MnZrO3 (R3c)

MnZrO3 was modelled from MnSnO3 (R3c; itself made from Fe2O3 by substitution) by replacing Sn by Zr.

Structure relaxed by PBEsol in the program VASP. Also run on that structure: r2SCAN (VASP). Relaxed separately: the machine-learned potential MACE-MPA-0.

Computing times, on virtual CPUs of a shared server
Method | k-points | One run
PBEsol (VASP) | 8×8×8 | 3.5 min on 4 CPUs
r2SCAN (VASP) | 8×8×8 | 5.1 min on 6 CPUs
MACE-MPA-0 | n/a | under 1 s on 1 CPU
One run is the wall time to compute the 10-atom cell from scratch, at fixed geometry with those k-points, plus any analysis of its bands, orbitals and charges, which differs between methods.

The formation energy's elemental references include antiferromagnetic fcc Mn. In PBEsol, the conduction edge lies off the points of symmetry and was only roughly located, which at times puts the electron mass 10% or more off. Bulk MnZrO3 was computed with parallel spins. At its relaxed geometry under PBEsol, one antiparallel start ends about 90 meV per magnetic atom lower, so the moment, gap and stability given are not the ground state's.

The crystal is trigonal (R3c). Its primitive cell in POSCAR format:
MnZrO3
1.0
2.6867 1.5511 4.7901
-2.6867 1.5511 4.7901
0 -3.1023 4.7901
O Mn Zr
6 2 2
Direct
0.9613 0.2351 0.5657
0.2351 0.5657 0.9613
0.4613 0.0657 0.7351
0.7351 0.4613 0.0657
0.0657 0.7351 0.4613
0.5657 0.9613 0.2351
0.1347 0.1347 0.1347
0.6347 0.6347 0.6347
0.3532 0.3532 0.3532
0.8532 0.8532 0.8532

Property | Method and value
Band gap (eV) | PBEsol gives 1.27, r2SCAN gives 2.27
Formation energy (eV/atom) | PBEsol gives −2.597
Spin moment per atom (μB) | PBEsol gives 1.00, r2SCAN gives 1.00
Volume per atom (Å³) | PBEsol gives 11.98, MACE-MPA-0 gives 13.06
Bulk modulus (GPa) | MACE-MPA-0 gives 162
Harmonic-mean electron mass (m_e) | PBEsol gives 2.159, r2SCAN gives 2.173

In PBEsol the valence edge is mainly Mn d and O p; the conduction edge is mainly Mn d and Zr d.

At 0 K, MACE-MPA-0 finds no imaginary vibration in a supercell of 80 atoms.